HfTi2Ru (P4/mmm)

HfTi2Ru was built from ZrTi2Ru (P4/mmm) by replacing Zr by Hf.

How was it computed?
r2SCAN: meta-GGA DFT (our DFT code), gave the structure
PBEsol: plane-wave DFT (our DFT code), relaxed for itself

Computing times, on virtual CPUs of a shared AMD EPYC server
Method | k-points | One run
r2SCAN (our DFT code) | 12×12×6 | 46 s on 1 CPU
PBEsol (our DFT code) | 12×12×6 | 31 s on 1 CPU
r2SCAN+rVV10 (VASP) | 12×12×6 | not given
TM (VASP) | 12×12×6 | not given
HSE06 (our DFT code) | 10×10×5 | 39 s on 4 CPUs
HISS (our DFT code) | 10×10×5 | 40 s on 4 CPUs
One run is the wall time to compute the 4-atom cell from scratch, at fixed geometry with those k-points, plus any analysis of its bands, orbitals and charges, which differs between methods.

The plasma energy is the unscreened one, from the bands' slopes on the Fermi surface, which was sampled on a fine grid of its own, and not on the k-mesh. It is not the plasmon's energy, which is shifted by transitions between bands. Among metals that have been measured, Drude fits to optical data mostly come within 10% of such values for simple and noble metals. They are up to about 40% lower for transition metals and their compounds, and lower still for strongly correlated ones. The mean over directions is a root mean square. Spin-orbit coupling can matter with Hf: in tests on metals with 5d elements, it lowered the plasma energy by 5% typically and 17% at most. The resistivity is only the part that phonons cause in a perfect, ordered crystal, by the Boltzmann equation with harmonic phonons and no thermal expansion. In tests, half of 74 compounds measured 1.1 to 2 times r2SCAN's value, or 1.2 to 2.1 times PBEsol's, in part from their defects. A quarter measured more, carbides often several times as much, and a few about a third less than was computed. Spin-orbit coupling is left out, and can matter with Hf: in tests with Ta, W, Re, Ir and Pt, leaving it out put the resistivity 4 to 36% low. The mean over directions is the inverse of the mean conductivity, and is near a polycrystal's value.

Where are the atoms?
The crystal is tetragonal (P4/mmm). Its primitive cell in POSCAR format:
HfTi2Ru
1.0
3.099 0 0
0 3.099 0
0 0 7.0455
Ti Hf Ru
2 1 1
Direct
0.5 0.5 0.2876
0.5 0.5 0.7124
0 0 0
0 0 0.5

What does the calculation predict?
Formation energy (eV/atom): r2SCAN gives −0.373, PBEsol gives −0.347
Volume per atom (Å³): r2SCAN gives 16.92, PBEsol gives 16.42
Resistivity from phonons at 300 K (mean over directions), in μΩ cm: r2SCAN gives 30.2, PBEsol gives 24.0
Drude plasma energy (mean over directions), in eV: r2SCAN gives 4.45, PBEsol gives 4.60

It has no band gap in r2SCAN. It has none in HSE06 or HISS either.

What is known of its stability?
At 0 K, r2SCAN finds no imaginary vibration in a supercell of 128 atoms.